Tetragonal MgRuO4 from first principles

MgRuO4 was derived from CaRuO4 (I41/amd) by replacing Ca by Mg.

Method
The geometry is from HSE06 (VASP, 520 eV cutoff) under symmetry constraints. Values from r2SCAN (VASP) follow a separate relaxation.

Computing times, on virtual CPUs of a shared AMD EPYC server
Method | k-points | One run
HSE06 (VASP) | 2×2×2 | not given
r2SCAN (VASP) | 5×5×5 | not given
SCAN (VASP) | 5×5×5 | not given
PBEsol+DMFT (w2dynamics) | 8×8×8 | 24 min on 8 CPUs
One run is the wall time to compute the 12-atom cell from scratch, at fixed geometry with those k-points, plus any analysis of its bands, orbitals and charges, which differs between methods. Semilocal runs correct the energies, forces and stresses of HSE06 (VASP) for a coarse k-mesh, and a single run's time leaves them out. DMFT's k-points and times are for primitive cells, which can have fewer atoms, and one run covers its bands and all the iterations of its loop.

A machine-learned potential finds that this structure, once disturbed, distorts and gains at least 37 meV per atom. Optical values are for the mean permittivity over polarisations, from direct transitions, broadened by 0.1 eV or more, and lack excitons, local fields and phonons. They have a k-mesh of their own (8×8×8), which can leave them a few per cent off. For HSE06 they come from its own bands, often on a coarser mesh. The onset of absorption is not the band gap. In tests on known crystals, it was typically 23% too low in PBEsol and 8% too low in r2SCAN, but 9% too high with the hybrid HSE06. Where d or f shells are partly filled, semilocal DFT can put their empty levels several eV too low, or make an insulator a metal, and the spectrum is then far off. The HSE06 k-mesh is coarse, which can put its gap about 0.1 eV off. Bulk MgRuO4 was computed with one antiparallel order, which can lower its symmetry. At its relaxed geometry under PBEsol, the parallel order ends about 105 meV per magnetic atom higher, and no other order was tried. That test may not hold for HSE06, which finds much larger moments.

Structure
The crystal is tetragonal (I41/amd). Its primitive cell in POSCAR format:
MgRuO4
1.0
3.3776 -3.3776 3.2145
-3.3776 3.3776 3.2145
-3.3776 -3.3776 -3.2145
O Mg Ru
8 2 2
Direct
0.1258 0.3255 0.8003
0.6242 0.9245 0.6997
0.0755 0.7752 0.6997
0.6745 0.4748 0.8003
0.5252 0.3255 0.1997
0.2248 0.9245 0.3003
0.0755 0.3758 0.3003
0.6745 0.8742 0.1997
0.75 0.25 0.5
0 0 0
0.5 0.5 0
0.25 0.75 0.5

Stability
At 0 K, the machine-learned potential SevenNet-l3i5 finds it unstable, with imaginary vibration at the zone centre (down to 181i cm⁻¹).

Properties
Property | HSE06 | r2SCAN
Band gap (eV) | 2.03 | 0.66
Formation energy (eV/atom) | −1.289 | −1.488
Volume per atom (Å³) | 12.22 | 12.17
Onset of strong absorption (10 per μm), in eV | 2.58 | 1.25

In HSE06 the gap is direct; the valence edge is mainly O p and Ru d; the conduction edge is mainly Ru d and O p. SCAN in the program VASP disagrees on the band gap, giving 0.00 eV. LDA in the program GPAW disagrees on the band gap, giving 0.00 eV. Dynamical mean-field theory (PBEsol+DMFT in w2dynamics; U = 4.8 eV and J = 0.62 eV on Ru d; a static U of 8 eV on O p) describes the paramagnet at 600 K. Such results depend on U and J, and some true Mott insulators stay metals. The paramagnet is a bad metal, in which d electrons of Ru scatter too strongly to form quasiparticles, so it has no mass enhancement. It has unscreened d moments of up to 1.0 μB.